LaYTl2Te4 (P2/m)

This crystal was modelled from LaYTl2S4 (P2/m) by replacing S by Te.

How was it computed?
The geometry is from r2SCAN (our DFT code, 500 eV cutoff) under symmetry constraints. Single-point runs followed with the hybrid HSE06 (our DFT code). Values from PBEsol (our DFT code) follow a separate relaxation.

Computing times, on virtual CPUs of a shared AMD EPYC server
Method | k-points | One run
r2SCAN (our DFT code) | 4×6×4 | 96 s on 1 CPU
PBEsol (our DFT code) | 4×6×4 | 59 s on 1 CPU
r2SCAN+SOC (our DFT code) | 4×6×4 | 3 min on 2 CPUs
HSE06 (our DFT code) | 2×4×2 | 76 s on 1 CPU
DSH (VASP) | 2×4×2 | not given
One run is the wall time to compute the 8-atom cell from scratch, at fixed geometry with those k-points, plus any analysis of its bands, orbitals and charges, which differs between methods. One run of DSH (VASP) leaves out the run for its permittivity.

Spin-orbit coupling is left out of the properties listed below, though the crystal holds Te and Tl.

What does the calculation predict?
Property | Method and value
Band gap (eV) | r2SCAN gives 1.07, HSE06 gives 1.22, PBEsol gives 0.47
Formation energy (eV/atom) | r2SCAN gives −1.307, PBEsol gives −1.054
Volume per atom (Å³) | r2SCAN gives 36.65, PBEsol gives 34.49
Bulk modulus (GPa) | PBEsol gives 34
Harmonic-mean electron mass (m_e) | r2SCAN gives 0.647, PBEsol gives 0.568
Harmonic-mean hole mass (m_e) | r2SCAN gives 0.26, PBEsol gives 0.22

In r2SCAN the gap is indirect; the valence edge is mainly Te p and Tl s; the conduction edge is mainly Y d and La d.

What is known of its stability?
At 0 K, r2SCAN finds no imaginary vibration at the zone centre.

Where are the atoms?
data_LaYTl2Te4
_symmetry_space_group_name_H-M 'P2/m'
_symmetry_Int_Tables_number 10
_cell_length_a 7.906
_cell_length_b 4.56
_cell_length_c 8.546
_cell_angle_alpha 90
_cell_angle_beta 107.89
_cell_angle_gamma 90
loop_
_atom_site_label
_atom_site_fract_x
_atom_site_fract_y
_atom_site_fract_z
Te1 0.2507 0 0.7203
Te2 0.2716 0.5 0.2846
Y1 0.5 0 0.5
La1 0 0.5 0.5
Tl1 0 0 0
Tl2 0.5 0.5 0

La has 6 Te at 3.22 to 3.23 Å; Y has 6 Te at 3.12 to 3.13 Å; Tl has 6 Te at 3.45 to 3.54 Å.